Sc4AlN5 (R-3m)

Sc4AlN5 was built from Sc4InN5 (R-3m; itself made from ScN by substitution) by replacing In by Al.

We optimised the atoms and lattice with plane-wave PBEsol in Quantum ESPRESSO, keeping the symmetry. We then ran rSCAN (VASP) on the result. For comparison we relaxed it with the machine-learned potential MACE-MPA-0+D3(BJ).

Computing times, on virtual CPUs of a shared server
Method | k-points | One run
PBEsol (Quantum ESPRESSO) | 9×9×9 | 1.7 min on 8 CPUs
rSCAN (VASP) | 9×9×9 | not given
MACE-MPA-0+D3(BJ) | n/a | under 1 s on 1 CPU
One run is the wall time to compute the 10-atom cell from scratch, at fixed geometry with those k-points, plus any analysis of its bands, orbitals and charges, which differs between methods.

{"space_group": "R-3m (No. 166, hexagonal axes)", "abc_angstrom": [3.11, 3.11, 37.904], "angles": [90, 90, 120], "sites": [["N", "6c", 0, 0, 0.3036], ["N", "6c", 0, 0, 0.0981], ["N", "3b", 0, 0, 0.5], ["Sc", "6c", 0, 0, 0.3972], ["Sc", "6c", 0, 0, 0.2009], ["Al", "3a", 0, 0, 0]]}

Sc has 6 N at 2.21 to 2.22 Å; Al has 6 N at 2.12 Å.

Property | Method and value
Band gap (eV) | PBEsol gives 0.07, rSCAN gives 0.50
Formation energy (eV/atom) | PBEsol gives −1.916, MACE-MPA-0+D3(BJ) gives −1.945
Volume per atom (Å³) | PBEsol gives 10.58, MACE-MPA-0+D3(BJ) gives 10.62
Bulk modulus (GPa) | MACE-MPA-0+D3(BJ) gives 224

A sample of this composition has been made, with a cell that fits Fm-3m (Deng et al., 2015).

At 0 K, MACE-MPA-0+D3(BJ) finds no imaginary vibration in a supercell of 40 atoms.